Relaxed structures: Y3Pt2Au3

In Y3Pt2Au3, one Y atom in 9 was replaced by Zr, Gd or Lu. All runs used one cell of 24 atoms, in which the atoms and the lattice relaxed.

Y3Pt2Au3 (P31m), relaxed in PBEsol (our DFT code):
{"group": "P31m", "cell": {"a": 7.24, "c": 3.654}, "sites": [["Au", "3c", 0, 0.77, 0.4994], ["Pt", "2b", "1/3", "2/3", 0.5003], ["Y", "3c", 0, 0.3959, 0.0004]]}

Y3Pt2Au3 (P31m), relaxed in r2SCAN (our DFT code):
{"group": "P31m", "cell": {"a": 7.323, "c": 3.678}, "sites": [["Au", "3c", 0, 0.2299, 0.5008], ["Pt", "2b", "1/3", "2/3", 0.4995], ["Y", "3c", 0, 0.6027, 0.9995]]}

Y3Pt2Au3 (P31m), relaxed in HSE06 (our DFT code):
{"group": "P31m", "cell": {"a": 7.338, "c": 3.678}, "sites": [["Au", "3c", 0, 0.7697, 0.4992], ["Pt", "2b", "1/3", "2/3", 0.5004], ["Y", "3c", 0, 0.3986, 0.0005]]}

Y3Pt2Au3 (P31m), relaxed in HISS (our DFT code):
{"group": "P31m", "cell": {"a": 7.336, "c": 3.68}, "sites": [["Au", "3c", 0, 0.7697, 0.4992], ["Pt", "2b", "1/3", "2/3", 0.5004], ["Y", "3c", 0, 0.3985, 0.0005]]}

Y3Pt2Au3 (P31m), relaxed in optB88-vdW (CP2K):
{"group": "P31m", "cell": {"a": 7.373, "c": 3.674}, "sites": [["Au", "3c", 0, 0.7699, 0.4992], ["Pt", "2b", "1/3", "2/3", 0.5005], ["Y", "3c", 0, 0.3964, 0.0004]]}

Zr substituting for Y in Y3Pt2Au3 (P31m), 1 in 9, relaxed in PBEsol (our DFT code):
24
Lattice="7.2242 -0.0321 3.6001 -3.6401 6.3048 3.6004 -3.5843 -6.2724 3.6001" pbc="T T T"
Au -0.838 1.451 1.635
Au -0.825 -1.426 1.786
Au 1.647 0.001 1.786
Y -2.232 3.866 3.538
Y -2.09 -3.784 3.602
Y 4.322 -0.082 3.602
Y -2.791 0.051 3.594
Y 1.352 2.443 3.594
Y 1.423 -2.465 3.651
Pt -3.631 -2.086 5.316
Pt 3.622 2.101 5.316
Pt -3.592 2.145 5.372
Pt -0.062 4.183 5.372
Pt 0.054 -4.175 5.51
Pt 3.589 -2.134 5.51
Au -0.825 1.429 5.49
Au -0.816 -1.461 5.608
Au 1.673 -0.024 5.608
Zr 1.484 -2.571 7.208
Y -2.926 0.037 7.2
Y 1.431 2.552 7.2
Au -0.818 -1.455 8.811
Au 1.669 -0.019 8.811
Au -0.822 1.423 9.085

Zr substituting for Y in Y3Pt2Au3 (P31m), 1 in 9, relaxed in r2SCAN (our DFT code):
24
Lattice="7.3007 -0.0353 3.6266 -3.6809 6.3754 3.6264 -3.6198 -6.3403 3.6266" pbc="T T T"
Au -0.845 1.463 1.679
Au -0.835 -1.442 1.803
Au 1.666 0.002 1.803
Y -2.115 -3.819 3.631
Y 4.365 -0.078 3.631
Y -2.854 0.049 3.618
Y 1.385 2.496 3.618
Y -2.246 3.89 3.573
Y 1.446 -2.505 3.672
Pt -3.678 -2.109 5.351
Pt 3.665 2.131 5.351
Pt -3.638 2.166 5.418
Pt -0.057 4.234 5.418
Pt 0.064 -4.218 5.547
Pt 3.62 -2.164 5.547
Au -0.835 1.447 5.5
Au -0.824 -1.473 5.627
Au 1.687 -0.023 5.627
Zr 1.504 -2.605 7.258
Y -2.955 0.034 7.252
Y 1.448 2.576 7.252
Au -0.82 -1.467 8.895
Au 1.68 -0.023 8.895
Au -0.829 1.435 9.149

Zr substituting for Y in Y3Pt2Au3 (P31m), 1 in 9, relaxed in HSE06 (our DFT code):
24
Lattice="7.3201 -0.0366 3.6176 -3.691 6.393 3.616 -3.6284 -6.3577 3.6176" pbc="T T T"
Au -0.851 1.473 1.66
Au -0.835 -1.444 1.795
Au 1.668 0.001 1.795
Y -2.109 -3.82 3.624
Y 4.362 -0.083 3.624
Y -2.861 0.053 3.606
Y 1.385 2.504 3.606
Y -2.248 3.893 3.555
Y 1.456 -2.522 3.67
Pt -3.69 -2.113 5.33
Pt 3.675 2.139 5.33
Pt -3.645 2.178 5.401
Pt -0.063 4.246 5.401
Pt 0.065 -4.231 5.543
Pt 3.632 -2.172 5.543
Au -0.836 1.448 5.499
Au -0.826 -1.484 5.622
Au 1.698 -0.027 5.622
Zr 1.514 -2.622 7.24
Y -2.976 0.034 7.233
Y 1.459 2.594 7.233
Au -0.822 -1.476 8.863
Au 1.689 -0.026 8.863
Au -0.832 1.442 9.127

Zr substituting for Y in Y3Pt2Au3 (P31m), 1 in 9, relaxed in HISS (our DFT code):
24
Lattice="7.3182 -0.0394 3.6155 -3.6922 6.3951 3.6135 -3.6249 -6.3574 3.6155" pbc="T T T"
Au -0.851 1.473 1.658
Au -0.834 -1.443 1.793
Au 1.666 0.001 1.793
Y -2.251 3.899 3.548
Y -2.106 -3.821 3.622
Y 4.362 -0.087 3.622
Y -2.856 0.055 3.604
Y 1.381 2.501 3.604
Y 1.454 -2.519 3.672
Pt -3.689 -2.112 5.323
Pt 3.674 2.138 5.323
Pt -3.642 2.184 5.398
Pt -0.07 4.246 5.398
Pt 0.067 -4.232 5.544
Pt 3.631 -2.174 5.544
Au -0.834 1.445 5.501
Au -0.825 -1.486 5.621
Au 1.699 -0.029 5.621
Zr 1.515 -2.625 7.236
Y -2.976 0.035 7.229
Y 1.458 2.595 7.229
Au -0.822 -1.477 8.856
Au 1.691 -0.027 8.856
Au -0.832 1.441 9.117

Zr substituting for Y in Y3Pt2Au3 (P31m), 1 in 9, relaxed in optB88-vdW (CP2K):
24
Lattice="7.3494 -0.0331 3.6279 -3.7036 6.4148 3.6282 -3.646 -6.3813 3.6279" pbc="T T T"
Au -0.853 1.477 1.684
Au -0.843 -1.454 1.805
Au 1.68 0.003 1.805
Y -2.138 -3.851 3.632
Y 4.404 -0.074 3.632
Y -2.865 0.045 3.62
Y 1.393 2.504 3.62
Y -2.263 3.92 3.579
Y 1.451 -2.514 3.669
Pt -3.697 -2.122 5.362
Pt 3.686 2.141 5.362
Pt -3.663 2.176 5.42
Pt -0.053 4.26 5.42
Pt 0.059 -4.246 5.54
Pt 3.648 -2.174 5.54
Au -0.842 1.459 5.5
Au -0.832 -1.484 5.618
Au 1.702 -0.021 5.618
Zr 1.506 -2.609 7.262
Y -2.967 0.033 7.256
Y 1.455 2.585 7.256
Au -0.83 -1.478 8.908
Au 1.695 -0.021 8.908
Au -0.836 1.449 9.149

Gd substituting for Y in Y3Pt2Au3 (P31m), 1 in 9, spin-polarized, relaxed in PBEsol (our DFT code):
24
Lattice="7.2444 0.002 3.6588 -3.6205 6.271 3.6589 -3.6239 -6.2728 3.6588" pbc="T T T"
Au -0.835 -1.447 1.836
Au 1.671 0 1.836
Au -0.831 1.44 1.846
Y 1.438 -2.491 3.648
Y -2.194 -3.789 3.659
Y -2.876 -0.001 3.656
Y 4.378 0.005 3.659
Y 1.439 2.49 3.656
Y -2.184 3.782 3.669
Pt 0 -4.18 5.478
Pt -3.626 -2.092 5.493
Pt 3.62 -2.09 5.478
Au -0.838 -1.44 5.454
Au 1.666 0.006 5.454
Au -0.833 1.442 5.479
Pt -3.624 2.084 5.491
Pt 3.624 2.094 5.493
Pt 0.007 4.181 5.491
Gd 1.424 -2.467 7.316
Y -2.859 -0.004 7.317
Y 1.433 2.474 7.317
Au -0.833 1.443 9.145
Au -0.836 -1.441 9.18
Au 1.666 0.004 9.18

Gd substituting for Y in Y3Pt2Au3 (P31m), 1 in 9, spin-polarized, relaxed in r2SCAN (our DFT code):
24
Lattice="7.3293 0.0033 3.6822 -3.6618 6.3424 3.6821 -3.6675 -6.3458 3.6822" pbc="T T T"
Au -0.843 -1.462 1.847
Au 1.688 0 1.847
Au -0.84 1.454 1.856
Y -2.214 -3.823 3.681
Y 1.458 -2.526 3.671
Y -2.917 -0.002 3.679
Y 4.418 0.005 3.681
Y 1.46 2.525 3.679
Y -2.203 3.816 3.69
Pt -0.003 -4.23 5.511
Pt -3.666 -2.116 5.529
Pt 3.664 -2.113 5.511
Au -0.847 -1.455 5.498
Au 1.684 0.006 5.498
Au -0.841 1.457 5.519
Pt -3.665 2.108 5.524
Pt 3.666 2.117 5.529
Pt 0.007 4.228 5.524
Gd 1.448 -2.507 7.362
Y -2.906 -0.004 7.363
Y 1.457 2.515 7.363
Au -0.846 -1.456 9.234
Au 1.684 0.005 9.234
Au -0.842 1.458 9.205

Gd substituting for Y in Y3Pt2Au3 (P31m), 1 in 9, spin-polarized, relaxed in HSE06 (our DFT code):
24
Lattice="7.3472 0.0051 3.6843 -3.669 6.3549 3.684 -3.678 -6.3603 3.6843" pbc="T T T"
Au -0.847 -1.468 1.846
Au 1.695 -0.001 1.846
Au -0.844 1.462 1.859
Y -2.217 -3.823 3.683
Y 1.467 -2.54 3.672
Y -2.935 -0.003 3.681
Y 4.419 0.008 3.683
Y 1.47 2.54 3.681
Y -2.201 3.813 3.694
Pt -0.006 -4.241 5.51
Pt -3.671 -2.121 5.536
Pt 3.675 -2.115 5.51
Au -0.851 -1.46 5.497
Au 1.69 0.006 5.497
Au -0.845 1.463 5.52
Pt -3.674 2.109 5.528
Pt 3.672 2.119 5.536
Pt 0.01 4.236 5.528
Gd 1.453 -2.517 7.366
Y -2.921 -0.006 7.367
Y 1.466 2.526 7.367
Au -0.85 -1.461 9.244
Au 1.691 0.006 9.244
Au -0.845 1.464 9.21

Gd substituting for Y in Y3Pt2Au3 (P31m), 1 in 9, spin-polarized, relaxed in HISS (our DFT code):
24
Lattice="7.3457 0.0055 3.6853 -3.6679 6.3529 3.6848 -3.6776 -6.3588 3.6853" pbc="T T T"
Au -0.847 -1.468 1.846
Au 1.695 0 1.846
Au -0.844 1.461 1.857
Y -2.217 -3.824 3.684
Y 1.465 -2.538 3.673
Y -2.932 -0.004 3.682
Y 4.42 0.008 3.684
Y 1.469 2.538 3.682
Y -2.202 3.813 3.694
Pt -0.006 -4.239 5.512
Pt -3.671 -2.121 5.537
Pt 3.674 -2.115 5.512
Au -0.85 -1.46 5.5
Au 1.69 0.007 5.5
Au -0.844 1.463 5.521
Pt -3.673 2.108 5.53
Pt 3.672 2.119 5.537
Pt 0.011 4.235 5.53
Gd 1.452 -2.515 7.368
Y -2.919 -0.007 7.369
Y 1.465 2.524 7.369
Au -0.85 -1.461 9.245
Au 1.69 0.006 9.245
Au -0.845 1.464 9.213

Lu substituting for Y in Y3Pt2Au3 (P31m), 1 in 9, relaxed in PBEsol (our DFT code):
24
Lattice="7.2289 -0.011 3.6384 -3.6243 6.2774 3.639 -3.6049 -6.2659 3.6384" pbc="T T T"
Au -0.829 -1.438 1.825
Au 1.66 -0.001 1.825
Au -0.833 1.443 1.798
Y -2.168 -3.798 3.635
Y -2.843 0.012 3.642
Y 4.373 -0.021 3.635
Y 1.412 2.468 3.642
Y -2.2 3.811 3.613
Y 1.428 -2.474 3.66
Pt -3.621 -2.092 5.431
Pt 3.622 2.09 5.431
Pt 0.014 -4.175 5.489
Pt 3.608 -2.1 5.489
Au -0.825 -1.446 5.527
Au 1.665 -0.009 5.527
Au -0.833 1.442 5.498
Pt -3.61 2.111 5.45
Pt -0.023 4.182 5.45
Lu 1.449 -2.51 7.276
Y -2.893 0.011 7.273
Y 1.437 2.511 7.273
Au -0.826 -1.445 9.028
Au 1.664 -0.007 9.028
Au -0.831 1.44 9.087

Lu substituting for Y in Y3Pt2Au3 (P31m), 1 in 9, relaxed in r2SCAN (our DFT code):
24
Lattice="7.308 -0.0133 3.6628 -3.6656 6.3489 3.6629 -3.6424 -6.3355 3.6628" pbc="T T T"
Au -0.839 -1.456 1.838
Au 1.68 -0.001 1.838
Au -0.843 1.46 1.81
Y -2.22 3.845 3.639
Y -2.185 -3.83 3.661
Y 1.451 -2.513 3.683
Y -2.891 0.012 3.664
Y 4.409 -0.023 3.661
Y 1.435 2.509 3.664
Pt 0.021 -4.219 5.527
Pt -3.665 -2.114 5.464
Pt 3.644 -2.128 5.527
Au -0.842 1.458 5.525
Pt -3.651 2.134 5.486
Pt 3.663 2.117 5.464
Pt -0.022 4.229 5.486
Au -0.833 -1.464 5.558
Au 1.684 -0.01 5.558
Lu 1.468 -2.543 7.324
Y -2.929 0.011 7.321
Y 1.455 2.542 7.321
Au -0.832 -1.461 9.097
Au 1.681 -0.01 9.097
Au -0.84 1.455 9.156

Lu substituting for Y in Y3Pt2Au3 (P31m), 1 in 9, relaxed in HSE06 (our DFT code):
24
Lattice="7.3251 -0.0132 3.6668 -3.6743 6.364 3.6675 -3.6511 -6.3503 3.6668" pbc="T T T"
Au -0.842 -1.462 1.842
Au 1.687 -0.002 1.842
Au -0.846 1.465 1.823
Y -2.218 3.842 3.647
Y -2.189 -3.828 3.665
Y 1.461 -2.53 3.683
Y -2.912 0.009 3.668
Y 4.41 -0.018 3.665
Y 1.448 2.526 3.668
Pt 0.017 -4.232 5.525
Pt -3.67 -2.117 5.478
Pt 3.657 -2.131 5.525
Au -0.838 -1.468 5.547
Au 1.691 -0.008 5.547
Au -0.846 1.465 5.526
Pt -3.662 2.137 5.493
Pt 3.668 2.12 5.478
Pt -0.02 4.24 5.493
Lu 1.475 -2.554 7.332
Y -2.941 0.011 7.329
Y 1.461 2.553 7.329
Au -0.838 -1.465 9.122
Au 1.688 -0.007 9.122
Au -0.844 1.461 9.163

Lu substituting for Y in Y3Pt2Au3 (P31m), 1 in 9, relaxed in HISS (our DFT code):
24
Lattice="7.3214 -0.0159 3.6668 -3.6749 6.3651 3.6677 -3.647 -6.3484 3.6668" pbc="T T T"
Au -0.841 -1.462 1.842
Au 1.686 -0.003 1.842
Au -0.845 1.464 1.821
Y -2.219 3.844 3.646
Y -2.186 -3.828 3.665
Y 1.46 -2.529 3.684
Y -2.909 0.012 3.668
Y 4.408 -0.021 3.665
Y 1.445 2.525 3.668
Pt 0.019 -4.23 5.527
Pt -3.67 -2.115 5.476
Pt 3.654 -2.132 5.527
Au -0.837 -1.468 5.548
Au 1.69 -0.009 5.548
Au -0.845 1.464 5.527
Pt -3.661 2.14 5.493
Pt 3.666 2.121 5.476
Pt -0.023 4.241 5.493
Lu 1.475 -2.555 7.332
Y -2.94 0.013 7.329
Y 1.458 2.552 7.329
Au -0.836 -1.465 9.12
Au 1.687 -0.008 9.12
Au -0.843 1.46 9.164
